Relaxed structures: Be2Ge2PAs3

The amount of In in Be2Ge2PAs3 was varied, by putting it in place of one Ge atom in cells of 48, 32 and 16 atoms. In each cell the atoms and the lattice relaxed.

In substituting for Ge in Be2Ge2PAs3 (C2), 8.33% In, relaxed in r2SCAN:
48
Lattice="-3.6292 -8.0435 -4.7992 -3.624 8.0429 -4.8021 4.7589 0.0032 -9.6175" pbc="T T T"
As -1.398 -1.375 -15.451
As -1.334 3.962 -15.492
Be -3.126 0.003 -15.075
As 1.115 -3.941 -14.391
Be -0.65 2.677 -13.761
Be -0.667 -2.677 -13.746
As -2.408 1.302 -13.388
Ge 1.714 -5.466 -12.596
Ge 1.715 -0.071 -12.597
Ge 1.713 5.308 -12.595
P -0.075 -6.875 -12.013
P -0.058 -1.499 -12.009
P -0.032 3.851 -12.024
Ge -1.827 -0.037 -11.45
Ge -1.811 5.281 -11.45
Ge -1.833 -5.419 -11.395
As -3.706 -1.38 -10.67
As 2.283 1.289 -10.666
Be 0.576 -2.682 -10.276
Be -5.426 0.005 -10.256
Be 0.551 2.696 -10.297
As -1.267 1.53 -9.712
As -1.227 -3.886 -9.601
As -1.267 6.801 -9.611
Be 3.016 -0.014 -8.967
Be -3.038 2.709 -8.983
Be -3.066 -2.705 -8.944
As 1.352 -1.442 -8.596
As -4.754 1.286 -8.538
As 1.231 3.97 -8.546
Ge -0.664 -5.42 -7.791
In -0.675 -0.078 -7.789
Ge -0.66 5.294 -7.794
P -2.419 -6.864 -7.17
P -2.565 -1.605 -7.166
P -2.429 3.851 -7.216
Ge -4.211 -5.439 -6.617
Ge -4.243 -0.109 -6.608
Ge -4.199 5.29 -6.628
As -0.123 -4.031 -5.877
As -0.067 1.367 -5.753
Be -1.848 2.685 -5.456
Be -1.886 -2.691 -5.447
As -3.629 1.425 -4.81
As -3.576 6.81 -4.821
Be 0.6 0.028 -4.107
As -1.145 -1.377 -3.751
As -1.178 3.966 -3.746

In substituting for Ge in Be2Ge2PAs3 (C2), 8.33% In, relaxed in PBEsol:
48
Lattice="-3.6195 -8.0083 -4.7825 -3.6145 8.0078 -4.7855 4.7347 0.0033 -9.5754" pbc="T T T"
As -1.414 -1.368 -15.372
As -1.349 3.944 -15.414
Be -3.13 0.004 -15.018
As 1.101 -3.908 -14.331
Be -0.673 -2.663 -13.689
Be -0.658 2.668 -13.701
As -2.4 1.295 -13.352
Ge 1.699 -5.445 -12.543
Ge 1.701 -0.072 -12.544
Ge 1.698 5.286 -12.543
P -0.085 -6.861 -11.965
P -0.066 -1.507 -11.961
P -0.04 3.821 -11.975
Ge -1.836 -5.398 -11.351
Ge -1.827 -0.037 -11.404
Ge -1.815 5.258 -11.407
As -3.706 -1.376 -10.614
As 2.26 1.283 -10.604
Be 0.546 2.688 -10.257
Be 0.563 -2.669 -10.241
Be -5.411 0.007 -10.222
As -1.267 1.539 -9.669
As -1.229 -3.853 -9.565
As -1.273 6.787 -9.573
Be -3.06 -2.696 -8.911
Be 3.003 -0.011 -8.928
Be -3.033 2.7 -8.945
As 1.346 -1.433 -8.578
As -4.732 1.28 -8.523
As 1.23 3.952 -8.527
Ge -0.666 -5.396 -7.76
In -0.679 -0.081 -7.757
Ge -0.663 5.27 -7.763
P -2.426 3.819 -7.189
P -2.414 -6.848 -7.142
P -2.558 -1.613 -7.141
Ge -4.2 -5.416 -6.595
Ge -4.233 -0.11 -6.586
Ge -4.19 5.266 -6.605
As -0.136 -4.013 -5.836
As -0.083 1.357 -5.715
Be -1.883 -2.678 -5.426
Be -1.852 2.674 -5.441
As -3.621 1.435 -4.794
As -3.564 6.799 -4.806
Be 0.595 0.026 -4.084
As -1.135 -1.372 -3.754
As -1.17 3.947 -3.75

In substituting for Ge in Be2Ge2PAs3 (C2), 8.33% In, relaxed in HSE06:
48
Lattice="-3.63 -8.0224 -4.7915 -3.6322 8.0277 -4.7986 4.7532 0.0036 -9.5975" pbc="T T T"
As -1.349 3.96 -15.463
As -1.411 -1.367 -15.422
Be -3.139 0.007 -15.052
As 1.106 -3.923 -14.364
Be -0.675 -2.666 -13.723
Be -0.662 2.674 -13.739
As -2.418 1.304 -13.37
Ge 1.707 -5.45 -12.571
Ge 1.707 -0.069 -12.575
Ge 1.701 5.295 -12.574
P -0.08 -6.859 -11.991
P -0.067 -1.494 -11.987
P -0.043 3.84 -12.001
Ge -1.837 -5.404 -11.377
Ge -1.834 -0.033 -11.431
Ge -1.82 5.27 -11.433
As -3.714 -1.371 -10.651
As 2.275 1.288 -10.642
Be 0.569 -2.675 -10.26
Be 0.547 2.69 -10.279
Be -5.435 0.009 -10.242
As -1.277 1.537 -9.693
As -1.232 -3.871 -9.582
As -1.278 6.792 -9.598
Be 3.013 -0.015 -8.951
Be -3.047 2.709 -8.973
Be -3.069 -2.696 -8.934
As 1.346 -1.436 -8.579
As -4.762 1.29 -8.529
As 1.225 3.964 -8.533
Ge -0.667 -5.407 -7.777
In -0.681 -0.078 -7.778
Ge -0.669 5.285 -7.783
P -2.422 -6.849 -7.157
P -2.573 -1.599 -7.154
P -2.438 3.844 -7.207
Ge -4.212 -5.426 -6.607
Ge -4.25 -0.105 -6.601
Ge -4.207 5.281 -6.622
As -0.128 -4.018 -5.863
As -0.074 1.367 -5.738
Be -1.855 2.679 -5.454
Be -1.887 -2.682 -5.441
As -3.635 1.43 -4.803
As -3.583 6.801 -4.816
Be 0.598 0.025 -4.101
As -1.148 -1.373 -3.747
As -1.18 3.958 -3.743

In substituting for Ge in Be2Ge2PAs3 (C2), 12.5% In, relaxed in r2SCAN:
32
Lattice="2.3862 5.3688 -4.8053 -2.369 5.3429 4.7848 12.0934 0.0193 0.0287" pbc="T T T"
Be 12.733 5.374 -4.152
In 9.004 5.293 -2.976
P 7.112 3.778 -2.374
P 13.28 6.569 -2.402
Ge 11.526 2.592 -1.803
Ge 5.429 5.266 -1.795
Ge 11.524 8.018 -1.787
As 3.481 4.011 -1.056
As 3.595 9.332 -1.068
As 9.589 1.317 -1.044
As 9.676 6.736 -0.931
Be 7.827 2.691 -0.653
Be 1.734 5.358 -0.697
Be 7.848 8.047 -0.661
As 5.999 1.526 -0.081
As 12.072 4.124 0.019
As 6.056 6.798 0.005
As 0.09 9.507 -0.019
Be 4.239 2.719 0.639
Be 10.312 5.382 0.726
Be 4.224 7.993 0.65
As 2.468 6.623 1
As 8.702 9.28 1.039
As 2.526 1.307 1.09
As 8.548 3.99 1.068
Ge 0.601 2.603 1.814
Ge 6.65 5.29 1.824
Ge 0.604 7.958 1.804
P 4.87 3.865 2.4
P -1.134 6.496 2.439
Ge 3.083 5.307 2.951
Be -0.499 5.349 4.166

In substituting for Ge in Be2Ge2PAs3 (C2), 12.5% In, relaxed in PBEsol:
32
Lattice="2.3746 5.3462 -4.784 -2.3574 5.3204 4.7637 12.0466 0.0193 0.0346" pbc="T T T"
Be 12.684 5.353 -4.129
In 8.973 5.269 -2.955
P 7.089 3.747 -2.362
P 13.224 6.527 -2.388
Ge 11.479 2.578 -1.792
Ge 5.408 5.241 -1.785
Ge 11.477 7.985 -1.775
As 9.542 1.31 -1.019
As 3.457 3.994 -1.035
As 3.576 9.29 -1.045
As 9.626 6.71 -0.905
Be 1.72 5.336 -0.698
Be 7.81 8.014 -0.66
Be 7.8 2.682 -0.647
As 5.979 1.535 -0.071
As 12.02 4.122 0.024
As 6.032 6.784 0.007
As 0.093 9.484 -0.02
Be 4.223 2.713 0.642
Be 10.271 5.361 0.734
Be 4.209 7.957 0.65
As 2.466 6.593 0.98
As 8.676 9.238 1.019
As 2.528 1.303 1.073
As 8.523 3.974 1.052
Ge 0.599 2.591 1.807
Ge 6.624 5.267 1.82
Ge 0.602 7.923 1.796
P 4.852 3.835 2.392
P -1.127 6.453 2.432
Ge 3.074 5.285 2.941
Be -0.49 5.328 4.148

In substituting for Ge in Be2Ge2PAs3 (C2), 12.5% In, relaxed in HSE06:
32
Lattice="2.3727 5.3495 -4.7872 -2.3647 5.3338 4.7736 12.0998 0.009 0.0542" pbc="T T T"
Be 12.729 5.349 -4.113
In 9.003 5.267 -2.944
P 7.101 3.75 -2.351
P 13.274 6.536 -2.366
Ge 11.531 2.569 -1.772
Ge 5.422 5.246 -1.777
Ge 11.526 7.991 -1.753
As 9.59 1.301 -1.016
As 3.472 3.997 -1.041
As 3.582 9.301 -1.049
As 9.671 6.716 -0.894
Be 1.729 5.344 -0.692
Be 7.841 2.679 -0.63
Be 7.83 8.019 -0.645
As 5.995 1.522 -0.068
As 12.073 4.107 0.046
As 6.049 6.775 0.022
As 0.084 9.487 -0.01
Be 4.239 2.715 0.647
Be 4.221 7.968 0.662
Be 10.318 5.36 0.754
As 2.463 6.603 1.001
As 2.529 1.301 1.088
As 8.553 3.974 1.085
As 8.709 9.237 1.053
Ge 0.602 2.597 1.813
Ge 6.652 5.272 1.839
Ge 0.603 7.938 1.808
P 4.87 3.85 2.405
P -1.134 6.474 2.437
Ge 3.087 5.293 2.951
Be -0.491 5.339 4.16

In substituting for Ge in Be2Ge2PAs3 (C2), 25% In, relaxed in r2SCAN:
16
Lattice="-6.101 -2.7098 -0.013 -3.6924 2.6907 -4.8574 2.3625 -5.3349 -4.794" pbc="T T T"
Be -3.139 -2.627 -8.967
As -4.898 -4.061 -8.587
Ge -6.809 -2.746 -7.841
P -2.485 -1.486 -7.22
Ge -4.291 -0.044 -6.704
Ge -4.349 -5.439 -6.621
As -6.218 -1.368 -5.919
As -0.125 -3.976 -5.758
Be -1.924 -2.661 -5.492
As -3.735 1.523 -4.945
As -3.68 -3.914 -4.827
Be -5.521 -2.717 -4.195
As -1.082 -1.449 -3.826
In -3.136 -0.078 -3.02
P -5.022 -1.603 -2.412
Be -4.319 -2.695 -0.679

In substituting for Ge in Be2Ge2PAs3 (C2), 25% In, relaxed in PBEsol:
16
Lattice="-6.0803 -2.6946 -0.0207 -3.6864 2.6763 -4.8387 2.3487 -5.3055 -4.7674" pbc="T T T"
Be -3.141 -2.611 -8.92
As -4.881 -4.038 -8.566
Ge -6.795 -2.73 -7.811
P -2.486 -1.489 -7.189
Ge -4.285 -0.041 -6.677
Ge -4.343 -5.413 -6.595
As -6.21 -1.36 -5.88
As -0.147 -3.956 -5.715
Be -1.93 -2.647 -5.474
As -3.727 1.535 -4.922
As -3.675 -3.878 -4.809
Be -5.505 -2.702 -4.185
As -1.08 -1.441 -3.827
In -3.13 -0.08 -3.009
P -5.007 -1.613 -2.407
Be -4.296 -2.677 -0.681

In substituting for Ge in Be2Ge2PAs3 (C2), 25% In, relaxed in HSE06:
16
Lattice="-6.1044 -2.707 -0.0173 -3.6935 2.6781 -4.8467 2.3582 -5.3242 -4.7875" pbc="T T T"
Be -3.146 -2.631 -8.947
As -4.903 -4.06 -8.576
Ge -6.815 -2.75 -7.829
P -2.487 -1.49 -7.209
Ge -4.295 -0.053 -6.694
Ge -4.354 -5.434 -6.61
As -6.221 -1.375 -5.908
As -0.133 -3.969 -5.746
Be -1.937 -2.661 -5.484
As -3.738 1.522 -4.941
As -3.687 -3.907 -4.822
Be -5.523 -2.72 -4.19
As -1.085 -1.449 -3.83
In -3.14 -0.084 -3.013
P -5.028 -1.609 -2.411
Be -4.311 -2.691 -0.677
